Relaxed structures: SnGeSi4

One point defect at a time was put into SnGeSi4: Si vacancy (next to 2 Ge and 2 Sn); Ge-on-Si antisite (next to 2 Ge and 2 Sn); Sn vacancy. The perfect cell has 24 atoms. Its lattice was held, and the atoms relaxed.

SnGeSi4 (P21), relaxed in r2SCAN (VASP):
{"group": "P2_1", "cell": {"a": 5.668, "b": 5.657, "c": 8.941, "beta": 108.48}, "sites": [["Ge", "2a", 0.4148, 0.5001, 0.3297], ["Si", "2a", 0.0878, 0.2673, 0.1541], ["Si", "2a", 0.2518, 0, 0.0037], ["Si", "2a", 0.2718, 0.75, 0.5], ["Si", "2a", 0.4336, 0.2327, 0.8459], ["Sn", "2a", 0.0871, 0.5, 0.6743]]}

SnGeSi4 (started in P21), relaxed in LDA (VASP) (doubtful: it relaxed to a cell whose proportions differ from the given one's by over 8%):
{"group": "C222_1", "cell": {"a": 5.626, "b": 16.824, "c": 5.617}, "sites": [["Ge", "4b", 0, 0.0849, 0.75], ["Si", "4a", 0.2286, 0, 0.5], ["Si", "4b", 0, 0.2479, 0.25], ["Si", "8c", 0.239, 0.1729, 0.982], ["Sn", "4b", 0, 0.4126, 0.75]]}

A neutral Si vacancy (next to 2 Ge and 2 Sn) in SnGeSi4 (P21), 24-atom cell, relaxed in r2SCAN (VASP):
23
Lattice="8.0075 0.0076 0 0.0076 8.0075 0 -2.0038 -2.0038 8.4803" pbc="T T T"
Si 2.032 5.97 0.017
Si 6.021 6 0.044
Si 4.027 1.944 1.309
Si -0.022 2.09 1.296
Si 0.026 5.837 1.335
Si 4.041 6.011 1.4
Sn -0.009 -0.031 2.754
Ge 3.999 -0.012 2.761
Ge -0.013 3.937 2.824
Sn 4.236 3.908 3.021
Si 5.902 -0.074 4.233
Si 2.083 0.086 4.232
Si 1.916 3.901 4.249
Sn 5.92 2.266 5.438
Ge 1.976 2.002 5.693
Sn 2.006 6.001 5.723
Ge 5.993 5.997 5.71
Si 0.008 2.042 7.074
Si 3.91 2.065 7.117
Si -0.111 6.016 7.194
Si 4.11 5.992 7.199
Si 4.016 0.039 8.436
Si -0.027 0.055 8.465

A neutral Si vacancy (next to 2 Ge and 2 Sn) in SnGeSi4 (P21), 24-atom cell, relaxed in LDA (VASP) (doubtful: it relaxed to a cell whose proportions differ from the given one's by over 8%):
23
Lattice="7.9501 0.0068 0 0.0068 7.9501 0 -1.9892 -1.9892 8.4121" pbc="T T T"
Si 2.011 5.922 0.04
Si 5.978 5.959 0.045
Si 4.006 1.956 1.292
Si -0.026 2.094 1.301
Si 0.01 5.768 1.356
Si 4.017 5.973 1.403
Sn -0.026 -0.029 2.73
Ge 3.984 0.009 2.741
Ge -0.12 3.895 2.888
Sn 4.277 3.895 3.042
Si 5.858 -0.068 4.247
Si 2.066 0.084 4.203
Si 1.908 3.876 4.176
Sn 5.895 2.331 5.342
Ge 1.971 2.002 5.642
Ge 5.949 5.822 5.564
Sn 1.986 5.942 5.687
Si 0.006 2.038 7.004
Si 3.904 2.057 7.042
Si 4.107 5.941 7.122
Si -0.142 5.961 7.136
Si 4 0.035 8.347
Si -0.033 0.057 8.39

A neutral Ge-on-Si antisite (next to 2 Ge and 2 Sn) in SnGeSi4 (P21), 24-atom cell, relaxed in r2SCAN (VASP):
24
Lattice="8.0075 0.0076 0 0.0076 8.0075 0 -2.0038 -2.0038 8.4803" pbc="T T T"
Si 2.012 1.999 0.031
Si 6.011 6.013 0.033
Si 4.03 1.888 1.311
Si -0.019 2.107 1.299
Si 0.037 5.898 1.3
Si 3.98 6.127 1.303
Sn 3.984 4.008 2.743
Sn 0 -0.001 2.764
Ge 4.002 0.003 2.799
Ge 0.031 4.001 2.771
Si 5.917 -0.081 4.24
Si 2.089 0.089 4.24
Si 1.919 3.917 4.239
Ge 6.094 4.093 4.241
Ge 2.003 2.003 5.684
Sn 6.006 1.984 5.741
Sn 2.009 6.007 5.713
Ge 6.008 6.038 5.706
Si 0.119 1.973 7.179
Si 3.887 2.03 7.18
Si -0.101 6.037 7.169
Si 4.115 5.988 7.18
Si 0.006 4.011 8.441
Si 3.999 0.004 8.456

A neutral Ge-on-Si antisite (next to 2 Ge and 2 Sn) in SnGeSi4 (P21), 24-atom cell, relaxed in LDA (VASP) (doubtful: it relaxed to a cell whose proportions differ from the given one's by over 8%):
24
Lattice="7.9501 0.0068 0 0.0068 7.9501 0 -1.9892 -1.9892 8.4121" pbc="T T T"
Si 1.997 1.984 0.034
Si 5.968 5.969 0.036
Si 4.003 1.869 1.302
Si -0.021 2.097 1.291
Si 0.038 5.852 1.292
Si 3.95 6.086 1.294
Sn 0 0 2.737
Sn 3.956 3.978 2.717
Ge 3.974 0.001 2.781
Ge 0.029 3.973 2.755
Si 5.877 -0.079 4.206
Si 2.072 0.087 4.206
Si 1.907 3.891 4.206
Ge 6.048 4.062 4.206
Ge 1.989 1.988 5.634
Sn 5.963 1.97 5.699
Sn 1.994 5.964 5.672
Ge 5.963 5.993 5.654
Si 0.122 1.958 7.12
Si 3.855 2.017 7.121
Si 4.089 5.943 7.12
Si -0.106 5.995 7.11
Si 3.97 0.004 8.384
Si 0.005 3.982 8.369

A neutral Sn vacancy in SnGeSi4 (P21), 24-atom cell, relaxed in r2SCAN (VASP):
23
Lattice="8.0075 0.0076 0 0.0076 8.0075 0 -2.0038 -2.0038 8.4803" pbc="T T T"
Si 2.002 2.048 0.01
Si 4.037 1.908 1.306
Si -0.032 2.139 1.294
Si 0.001 5.896 1.308
Si 4.025 6.073 1.312
Sn -0.096 0.027 2.782
Ge 4.045 -0.006 2.811
Ge -0.047 4.006 2.821
Sn 4.102 3.976 2.828
Si 2.061 0.055 4.168
Si 1.927 3.953 4.179
Si 5.87 0.029 4.375
Si 6.141 3.966 4.414
Ge 1.989 2.003 5.548
Sn 2.003 6.01 5.706
Ge 6.026 6.009 5.717
Si 3.809 1.997 7.107
Si 0.204 2.023 7.152
Si 4.118 5.977 7.164
Si -0.091 6.051 7.195
Si 4.005 0.008 8.415
Si 0.008 4.006 8.455
Si 4.018 3.971 8.452

A neutral Sn vacancy in SnGeSi4 (P21), 24-atom cell, relaxed in LDA (VASP) (doubtful: it relaxed to a cell whose proportions differ from the given one's by over 8%):
23
Lattice="7.9501 0.0068 0 0.0068 7.9501 0 -1.9892 -1.9892 8.4121" pbc="T T T"
Si 1.979 5.965 0.003
Si 3.995 1.933 1.238
Si -0.042 2.119 1.296
Si 4.035 5.993 1.294
Si -0.025 5.863 1.357
Ge 4.014 0.016 2.748
Sn -0.163 0.054 2.82
Sn 4.129 3.922 2.849
Ge -0.057 3.955 2.841
Si 2.034 0.073 4.131
Si 1.934 3.902 4.153
Si 5.751 0.171 4.464
Si 6.134 3.795 4.516
Ge 1.987 1.989 5.567
Ge 5.979 5.963 5.622
Sn 1.995 5.964 5.664
Si 4.015 1.935 6.869
Si 0.006 2.066 6.958
Si 4.111 5.913 7.117
Si -0.109 6.018 7.148
Si 3.996 0.017 8.31
Si 4.032 3.877 8.339
Si -0.046 0.098 8.378
